Relaxed structures: Na5H4F

One point defect at a time was put into Na5H4F: H vacancy (site 2 of 2); Li interstitial. The perfect cell has 40 atoms. Its lattice was held, and the atoms relaxed.

Na5H4F (R-3m), relaxed in r2SCAN+rVV10:
{"group": "R-3m", "cell": {"a": 3.341, "c": 40.932}, "sites": [["F", "3b", 0, 0, 0.5], ["H", "6c", 0, 0, 0.1014], ["H", "6c", 0, 0, 0.2995], ["Na", "3a", 0, 0, 0], ["Na", "6c", 0, 0, 0.1984], ["Na", "6c", 0, 0, 0.4009]]}

A neutral H vacancy (site 2 of 2) in Na5H4F (R-3m), 40-atom cell, spin-polarized, relaxed in r2SCAN:
{"group": "R3m", "cell": {"a": 6.709, "c": 41.106}, "sites": [["F", "3a", 0, 0, 0.4996], ["F", "9b", 0.0001, 0.5, 0.4999], ["H", "3a", 0, 0, 0.1016], ["H", "3a", 0, 0, 0.7009], ["H", "3a", 0, 0, 0.8982], ["H", "9b", 0.0013, 0.5006, 0.7009], ["H", "9b", 0.1667, 0.3333, 0.6329], ["H", "9b", 0.1667, 0.3335, 0.4347], ["H", "9b", 0.1673, 0.3345, 0.2316], ["Na", "3a", 0, 0, 0.1984], ["Na", "3a", 0, 0, 0.4009], ["Na", "3a", 0, 0, 0.5993], ["Na", "3a", 0, 0, 0.8015], ["Na", "3a", 0, 0, 0.9999], ["Na", "9b", 0.0001, 0.5001, 0.8015], ["Na", "9b", 0.0011, 0.5005, 0.198], ["Na", "9b", 0.0054, 0.5027, 0.5982], ["Na", "9b", 0.1672, 0.3344, 0.7347], ["Na", "9b", 0.1694, 0.3388, 0.3342]]}

A neutral H vacancy (site 2 of 2) in Na5H4F (R-3m), 40-atom cell, spin-polarized, relaxed in PBEsol:
{"group": "R3m", "cell": {"a": 6.722, "c": 41.149}, "sites": [["F", "3a", 0, 0, 0.4996], ["F", "9b", 0.0001, 0.5001, 0.4999], ["H", "3a", 0, 0, 0.1013], ["H", "3a", 0, 0, 0.7009], ["H", "3a", 0, 0, 0.8985], ["H", "9b", 0.001, 0.5005, 0.7008], ["H", "9b", 0.1667, 0.3333, 0.633], ["H", "9b", 0.1667, 0.3335, 0.4344], ["H", "9b", 0.1671, 0.3343, 0.2319], ["Na", "3a", 0, 0, 0.1987], ["Na", "3a", 0, 0, 0.4007], ["Na", "3a", 0, 0, 0.5995], ["Na", "3a", 0, 0, 0.8013], ["Na", "3a", 0, 0, 0.9999], ["Na", "9b", 0.0001, 0.5001, 0.8013], ["Na", "9b", 0.0011, 0.5006, 0.1983], ["Na", "9b", 0.0056, 0.5028, 0.5984], ["Na", "9b", 0.1673, 0.3345, 0.7345], ["Na", "9b", 0.1695, 0.339, 0.3343]]}

A neutral H vacancy (site 2 of 2) in Na5H4F (R-3m), 40-atom cell, spin-polarized, relaxed in r2SCAN+rVV10:
{"group": "R3m", "cell": {"a": 6.683, "c": 40.932}, "sites": [["F", "3a", 0, 0, 0.4996], ["F", "9b", 0.0001, 0.5, 0.4999], ["H", "3a", 0, 0, 0.1016], ["H", "3a", 0, 0, 0.701], ["H", "3a", 0, 0, 0.8982], ["H", "9b", 0, 0.5, 0.2995], ["H", "9b", 0.0013, 0.5006, 0.701], ["H", "9b", 0.1667, 0.3334, 0.4348], ["H", "9b", 0.1673, 0.3345, 0.2315], ["Na", "3a", 0, 0, 0.1984], ["Na", "3a", 0, 0, 0.4009], ["Na", "3a", 0, 0, 0.5992], ["Na", "3a", 0, 0, 0.8016], ["Na", "3a", 0, 0, 0.9999], ["Na", "9b", 0.0001, 0.5001, 0.8015], ["Na", "9b", 0.001, 0.5005, 0.198], ["Na", "9b", 0.0053, 0.5026, 0.5982], ["Na", "9b", 0.1672, 0.3344, 0.7347], ["Na", "9b", 0.1693, 0.3387, 0.3342]]}

A neutral Li interstitial in Na5H4F (R-3m), 40-atom cell, relaxed in r2SCAN:
{"group": "R3m", "cell": {"a": 6.709, "c": 41.106}, "sites": [["F", "3a", 0, 0, 0.0001], ["F", "9b", 0.0023, 0.5011, 0.9993], ["H", "3a", 0, 0, 0.1928], ["H", "3a", 0, 0, 0.4008], ["H", "3a", 0, 0, 0.6017], ["H", "3a", 0, 0, 0.801], ["H", "9b", 0.0072, 0.5036, 0.3968], ["H", "9b", 0.0286, 0.5143, 0.8006], ["H", "9b", 0.167, 0.334, 0.536], ["H", "9b", 0.1683, 0.3365, 0.9347], ["Li", "3a", 0, 0, 0.1451], ["Na", "3a", 0, 0, 0.0865], ["Na", "3a", 0, 0, 0.3009], ["Na", "3a", 0, 0, 0.5018], ["Na", "3a", 0, 0, 0.6974], ["Na", "3a", 0, 0, 0.9052], ["Na", "9b", 0.001, 0.5005, 0.302], ["Na", "9b", 0.0374, 0.5187, 0.5046], ["Na", "9b", 0.1684, 0.3368, 0.2355], ["Na", "9b", 0.1695, 0.339, 0.4325], ["Na", "9b", 0.1702, 0.3404, 0.0301]]}

A neutral Li interstitial in Na5H4F (R-3m), 40-atom cell, relaxed in PBEsol:
{"group": "R3m", "cell": {"a": 6.722, "c": 41.149}, "sites": [["F", "3a", 0, 0, 0.0001], ["F", "9b", 0.0023, 0.5012, 0.9993], ["H", "3a", 0, 0, 0.1925], ["H", "3a", 0, 0, 0.4012], ["H", "3a", 0, 0, 0.6013], ["H", "3a", 0, 0, 0.801], ["H", "9b", 0.0001, 0.5001, 0.2026], ["H", "9b", 0.0078, 0.5039, 0.3971], ["H", "9b", 0.0292, 0.5146, 0.8007], ["H", "9b", 0.1684, 0.3368, 0.9343], ["Li", "3a", 0, 0, 0.1452], ["Na", "3a", 0, 0, 0.0866], ["Na", "3a", 0, 0, 0.3006], ["Na", "3a", 0, 0, 0.5017], ["Na", "3a", 0, 0, 0.6976], ["Na", "3a", 0, 0, 0.905], ["Na", "9b", 0.0011, 0.5005, 0.3018], ["Na", "9b", 0.0378, 0.5189, 0.5047], ["Na", "9b", 0.1684, 0.3369, 0.2353], ["Na", "9b", 0.1696, 0.3393, 0.4327], ["Na", "9b", 0.1703, 0.3406, 0.0303]]}

A neutral Li interstitial in Na5H4F (R-3m), 40-atom cell, relaxed in r2SCAN+rVV10:
{"group": "R3m", "cell": {"a": 6.683, "c": 40.932}, "sites": [["F", "3a", 0, 0, 0.0001], ["F", "9b", 0.0023, 0.5011, 0.9993], ["H", "3a", 0, 0, 0.193], ["H", "3a", 0, 0, 0.4006], ["H", "3a", 0, 0, 0.6017], ["H", "3a", 0, 0, 0.8009], ["H", "9b", 0.0076, 0.5038, 0.3967], ["H", "9b", 0.028, 0.514, 0.8005], ["H", "9b", 0.1669, 0.3339, 0.5361], ["H", "9b", 0.1683, 0.3366, 0.9348], ["Li", "3a", 0, 0, 0.1451], ["Na", "3a", 0, 0, 0.0865], ["Na", "3a", 0, 0, 0.3009], ["Na", "3a", 0, 0, 0.5017], ["Na", "3a", 0, 0, 0.6973], ["Na", "3a", 0, 0, 0.9052], ["Na", "9b", 0.0009, 0.5005, 0.302], ["Na", "9b", 0.0374, 0.5187, 0.5046], ["Na", "9b", 0.1682, 0.3365, 0.2355], ["Na", "9b", 0.1695, 0.339, 0.4325], ["Na", "9b", 0.1702, 0.3404, 0.0301]]}
